GdIrC4 (Pbam)

The starting structure is that of ScCoB4 (Pbam), with Sc replaced by Gd, Co replaced by Ir, and B replaced by C.

Method
VASP relaxed the atoms and the lattice in PBE+U, with PBE PAW potentials (C, Gd, Ir), a 520 eV cutoff, Gaussian smearing of 0.1 eV, U = 6 eV on Gd f and 3×2×8 k-points along the computed cell's own vectors. The spins are collinear and spin–orbit coupling is left out, so no moment has an orbital part. An atom's moment is the part within a sphere round it, so the atoms' moments needn't add up to the cell's. In a test, a search of spin orders like the one below ended with antiparallel spins for three in four known antiferromagnets, and with parallel ones for seven in eight ferromagnets.

Computing times, on virtual CPUs of a shared server
Method | k-points | Work | Runs | Total CPU time
PBE+U (VASP) | 3×2×8 | 1 cell of 24 atoms, relaxed | 8 | 27 h
A total includes any relaxation, mostly from another method's geometry, and further runs for band edges, spin states, other properties or references, whose cells and meshes can differ.

A machine-learned potential finds that the relaxed structure, once disturbed, distorts and gains about 6 meV per atom or more. The atoms moved far, or the cell changed much in shape, as it relaxed. So its bonds may not be those of the starting structure. The PBE+U formation energy is against the pure elements, each relaxed by the same method, and has no fitted corrections. In a test on known compounds, such values lay typically 0.05 eV per atom from measured enthalpies, and over 0.18 in one case of ten.

Structure
The crystal is orthorhombic, Pbam (No. 55), with a = 8.247 Å, b = 11.910 Å, c = 3.347 Å. These and the sites are of the conventional cell, and the computed one has 24 atoms.

Element | Site | Position | Spin moment in PBE+U (μB)
C | 4h | 0.3438, 0.2522, 1/2 | −0.01
C | 4h | 0.4405, 0.4580, 1/2 | −0.02
C | 4h | 0.4606, 0.0483, 1/2 | 0.00
C | 4h | 0.4223, 0.1528, 1/2 | −0.01
Gd | 4g | 0.1909, 0.1072, 0 | 6.89
Ir | 4g | 0.3543, 0.3592, 0 | −0.04

Results
Net spin moment of the 24-atom cell: PBE+U gives 28.29 μB
Formation energy: PBE+U gives 0.358 eV/atom
Volume: PBE+U gives 13.70 Å³ per atom

In PBE+U the state given has parallel spins, and no gap or one of under 0.1 eV. Its spins started with sizes of 7 μB on Gd. The crystal was first relaxed from a start with parallel spins, and two other patterns of signs were then tried at that geometry. The first state is the one given. The nearest other had antiparallel spins that cancel, and lay within 1 meV per atom of Gd of it, above or below. So small a difference leaves the true order open. The relaxation kept the symmetry of the atoms and their starting spins. Any distortions of under 0.02 Å were then averaged out.

As the formation energy is positive, the crystal is unstable against its elements in this method.